MoTiSe3Te (Cm)

This crystal was derived from HfTiSe3Te (Cm; itself made from HfSe2 by substitution) by replacing Hf by Mo.

Structure relaxed by r2SCAN+rVV10 in the program VASP. Also run on that structure: the hybrid HSE06 (VASP). Relaxed separately: rev-vdW-DF2 (VASP).

Computing times, on virtual CPUs of a shared Intel Xeon server
Method | k-points | One run
r2SCAN+rVV10 (VASP) | 10×7×10 | 3.1 min on 8 CPUs
rev-vdW-DF2 (VASP) | 10×7×10 | 1.8 min on 6 CPUs
r2SCAN-L (VASP) | 10×7×10 | 3.9 min on 2 CPUs
HSE06 (VASP) | 10×6×10 | 53 min on 16 CPUs
One run is the wall time to compute the 6-atom cell from scratch, at fixed geometry with those k-points, plus any analysis of its bands, orbitals and charges, which differs between methods. HSE06 (VASP) takes its exact exchange from every second k-point along each axis.

A machine-learned potential finds that this structure, once disturbed, distorts and gains at least 29 meV per atom. HSE06 tends to make a metal's bands too wide and its moments too large, so a GGA is often nearer to measurement. The density of states is a broadened average over interpolated bands, and can be 20% or more from the value at the Fermi level itself.

Monoclinic, Cm (No. 8), with a = 14.197 Å, b = 3.475 Å, c = 6.030 Å, β = 114.6°
Ti 2a (0.4943, 0, 0.483)
Se 2a (0.8734, 0, 0.214), 2a (0.6208, 0, 0.287), 2a (0.3762, 0, 0.710)
Te 2a (0.1391, 0, 0.804)
Mo 2a (0.9962, 0, 0.001)

Property | r2SCAN+rVV10 | HSE06 | rev-vdW-DF2
Formation energy (eV/atom) | −0.757 | n/a | −0.674
Volume per atom (Å³) | 22.54 | n/a | 21.99
Density of states at E_F (states/eV per atom) | 0.62 | 0.27 | 0.69

It has no band gap in r2SCAN+rVV10, and the states at the Fermi level are mainly Mo d and Ti d. It has none in HSE06 either.